Relaxed structures: ScIn2AlN4

Hydrostatic pressure was applied to ScIn2AlN4. The atoms and the lattice relaxed at each pressure.

ScIn2AlN4 (Cmmm), relaxed in OFR2 (VASP):
{"group": "Cmmm", "cell": {"a": 6.34, "b": 8.958, "c": 3.187}, "sites": [["Al", "2d", 0, 0, 0.5], ["In", "4e", 0.25, 0.25, 0], ["N", "4g", 0.2418, 0, 0], ["N", "4j", 0, 0.235, 0.5], ["Sc", "2c", 0, 0.5, 0.5]]}

ScIn2AlN4 (Cmmm), at 1.5 GPa, relaxed in HSE06 (VASP):
{"group": "Cmmm", "cell": {"a": 6.317, "b": 8.914, "c": 3.174}, "sites": [["Al", "2d", 0, 0, 0.5], ["In", "4e", 0.25, 0.25, 0], ["N", "4g", 0.2417, 0, 0], ["N", "4j", 0, 0.2352, 0.5], ["Sc", "2c", 0, 0.5, 0.5]]}

ScIn2AlN4 (Cmmm), at 1.5 GPa, relaxed in PBEsol (VASP):
{"group": "Cmmm", "cell": {"a": 6.316, "b": 8.928, "c": 3.174}, "sites": [["Al", "2d", 0, 0, 0.5], ["In", "4e", 0.25, 0.25, 0], ["N", "4g", 0.242, 0, 0], ["N", "4j", 0, 0.2346, 0.5], ["Sc", "2c", 0, 0.5, 0.5]]}

ScIn2AlN4 (Cmmm), at 1.5 GPa, relaxed in r2SCAN (VASP):
{"group": "Cmmm", "cell": {"a": 6.338, "b": 8.946, "c": 3.184}, "sites": [["Al", "2d", 0, 0, 0.5], ["In", "4e", 0.25, 0.25, 0], ["N", "4g", 0.2408, 0, 0], ["N", "4j", 0, 0.2346, 0.5], ["Sc", "2c", 0, 0.5, 0.5]]}

ScIn2AlN4 (Cmmm), at 1.5 GPa, relaxed in OFR2 (VASP):
{"group": "Cmmm", "cell": {"a": 6.325, "b": 8.938, "c": 3.18}, "sites": [["Al", "2d", 0, 0, 0.5], ["In", "4e", 0.25, 0.25, 0], ["N", "4g", 0.2415, 0, 0], ["N", "4j", 0, 0.2351, 0.5], ["Sc", "2c", 0, 0.5, 0.5]]}

ScIn2AlN4 (Cmmm), at 3 GPa, relaxed in HSE06 (VASP):
{"group": "Cmmm", "cell": {"a": 6.302, "b": 8.896, "c": 3.166}, "sites": [["Al", "2d", 0, 0, 0.5], ["In", "4e", 0.25, 0.25, 0], ["N", "4g", 0.2415, 0, 0], ["N", "4j", 0, 0.2354, 0.5], ["Sc", "2c", 0, 0.5, 0.5]]}

ScIn2AlN4 (Cmmm), at 3 GPa, relaxed in PBEsol (VASP):
{"group": "Cmmm", "cell": {"a": 6.301, "b": 8.908, "c": 3.166}, "sites": [["Al", "2d", 0, 0, 0.5], ["In", "4e", 0.25, 0.25, 0], ["N", "4g", 0.2418, 0, 0], ["N", "4j", 0, 0.2347, 0.5], ["Sc", "2c", 0, 0.5, 0.5]]}

ScIn2AlN4 (Cmmm), at 3 GPa, relaxed in r2SCAN (VASP):
{"group": "Cmmm", "cell": {"a": 6.323, "b": 8.928, "c": 3.176}, "sites": [["Al", "2d", 0, 0, 0.5], ["In", "4e", 0.25, 0.25, 0], ["N", "4g", 0.2405, 0, 0], ["N", "4j", 0, 0.2348, 0.5], ["Sc", "2c", 0, 0.5, 0.5]]}

ScIn2AlN4 (Cmmm), at 3 GPa, relaxed in OFR2 (VASP):
{"group": "Cmmm", "cell": {"a": 6.31, "b": 8.922, "c": 3.172}, "sites": [["Al", "2d", 0, 0, 0.5], ["In", "4e", 0.25, 0.25, 0], ["N", "4g", 0.2413, 0, 0], ["N", "4j", 0, 0.2352, 0.5], ["Sc", "2c", 0, 0.5, 0.5]]}

ScIn2AlN4 (Cmmm), at 4.5 GPa, relaxed in HSE06 (VASP):
{"group": "Cmmm", "cell": {"a": 6.288, "b": 8.878, "c": 3.159}, "sites": [["Al", "2d", 0, 0, 0.5], ["In", "4e", 0.25, 0.25, 0], ["N", "4g", 0.2412, 0, 0], ["N", "4j", 0, 0.2355, 0.5], ["Sc", "2c", 0, 0.5, 0.5]]}

ScIn2AlN4 (Cmmm), at 4.5 GPa, relaxed in PBEsol (VASP):
{"group": "Cmmm", "cell": {"a": 6.286, "b": 8.889, "c": 3.159}, "sites": [["Al", "2d", 0, 0, 0.5], ["In", "4e", 0.25, 0.25, 0], ["N", "4g", 0.2415, 0, 0], ["N", "4j", 0, 0.2349, 0.5], ["Sc", "2c", 0, 0.5, 0.5]]}

ScIn2AlN4 (Cmmm), at 4.5 GPa, relaxed in r2SCAN (VASP):
{"group": "Cmmm", "cell": {"a": 6.309, "b": 8.91, "c": 3.168}, "sites": [["Al", "2d", 0, 0, 0.5], ["In", "4e", 0.25, 0.25, 0], ["N", "4g", 0.2403, 0, 0], ["N", "4j", 0, 0.2349, 0.5], ["Sc", "2c", 0, 0.5, 0.5]]}

ScIn2AlN4 (Cmmm), at 4.5 GPa, relaxed in OFR2 (VASP):
{"group": "Cmmm", "cell": {"a": 6.295, "b": 8.903, "c": 3.164}, "sites": [["Al", "2d", 0, 0, 0.5], ["In", "4e", 0.25, 0.25, 0], ["N", "4g", 0.2411, 0, 0], ["N", "4j", 0, 0.2353, 0.5], ["Sc", "2c", 0, 0.5, 0.5]]}

ScIn2AlN4 (Cmmm), at 6 GPa, relaxed in HSE06 (VASP):
{"group": "Cmmm", "cell": {"a": 6.274, "b": 8.86, "c": 3.152}, "sites": [["Al", "2d", 0, 0, 0.5], ["In", "4e", 0.25, 0.25, 0], ["N", "4g", 0.241, 0, 0], ["N", "4j", 0, 0.2357, 0.5], ["Sc", "2c", 0, 0.5, 0.5]]}

ScIn2AlN4 (Cmmm), at 6 GPa, relaxed in PBEsol (VASP):
{"group": "Cmmm", "cell": {"a": 6.272, "b": 8.87, "c": 3.151}, "sites": [["Al", "2d", 0, 0, 0.5], ["In", "4e", 0.25, 0.25, 0], ["N", "4g", 0.2413, 0, 0], ["N", "4j", 0, 0.235, 0.5], ["Sc", "2c", 0, 0.5, 0.5]]}

ScIn2AlN4 (Cmmm), at 6 GPa, relaxed in r2SCAN (VASP):
{"group": "Cmmm", "cell": {"a": 6.295, "b": 8.892, "c": 3.161}, "sites": [["Al", "2d", 0, 0, 0.5], ["In", "4e", 0.25, 0.25, 0], ["N", "4g", 0.24, 0, 0], ["N", "4j", 0, 0.235, 0.5], ["Sc", "2c", 0, 0.5, 0.5]]}

ScIn2AlN4 (Cmmm), at 6 GPa, relaxed in OFR2 (VASP):
{"group": "Cmmm", "cell": {"a": 6.281, "b": 8.884, "c": 3.157}, "sites": [["Al", "2d", 0, 0, 0.5], ["In", "4e", 0.25, 0.25, 0], ["N", "4g", 0.2408, 0, 0], ["N", "4j", 0, 0.2354, 0.5], ["Sc", "2c", 0, 0.5, 0.5]]}
